Relaxed structures: CoAuSi2

Films of CoAuSi2 with (100) faces were cut to different thicknesses. Each has the bulk's composition, and bare surfaces. Indices refer to the conventional cell of the ordered crystal (Pmn21). The in-plane lattice was held at the bulk's, and all atoms relaxed.

The (100) surface of CoAuSi2 (Pmn21), 3.5 Å film, relaxed in PBEsol:
8
Lattice="5.4322 0 0 0 5.8533 0 0 0 14.7448" pbc="T T F"
Au 4.261 3.931 6.229
Si 5.266 0.331 6.463
Co 1.279 4.586 6.937
Si 2.99 5.785 7.319
Si 2.442 2.858 7.426
Co 4.153 1.66 7.808
Si 0.166 3.258 8.282
Au 1.172 1.005 8.516

The (100) surface of CoAuSi2 (Pmn21), 5.2 Å film, relaxed in PBEsol:
12
Lattice="5.4322 0 0 0 5.8533 0 0 0 16.4895" pbc="T T F"
Si 2.117 2.724 6.425
Au 4.153 3.923 6.492
Si 5.078 0.366 6.668
Co 1.378 4.753 6.925
Au 1.467 1.192 8.245
Co 4.161 1.665 8.245
Si 0.339 3.348 8.245
Si 3.147 5.383 8.245
Co 1.378 4.753 9.564
Si 5.078 0.366 9.822
Au 4.153 3.923 9.998
Si 2.117 2.724 10.065

The (100) surface of CoAuSi2 (Pmn21), 7.0 Å film, relaxed in PBEsol:
16
Lattice="5.4322 0 0 0 5.8533 0 0 0 18.2343" pbc="T T F"
Au 4.588 3.958 6.221
Si 5.429 0.46 6.448
Co 1.571 4.679 6.848
Si 2.63 2.775 7.003
Si 3.384 5.469 7.829
Co 4.313 1.685 7.99
Si 0.527 3.391 8.334
Au 1.487 0.995 8.496
Au 3.946 3.921 9.738
Si 4.905 0.464 9.9
Co 1.119 4.612 10.244
Si 2.049 2.543 10.405
Si 2.802 5.701 11.231
Co 3.861 1.753 11.386
Si 0.003 3.387 11.786
Au 0.844 1.032 12.014
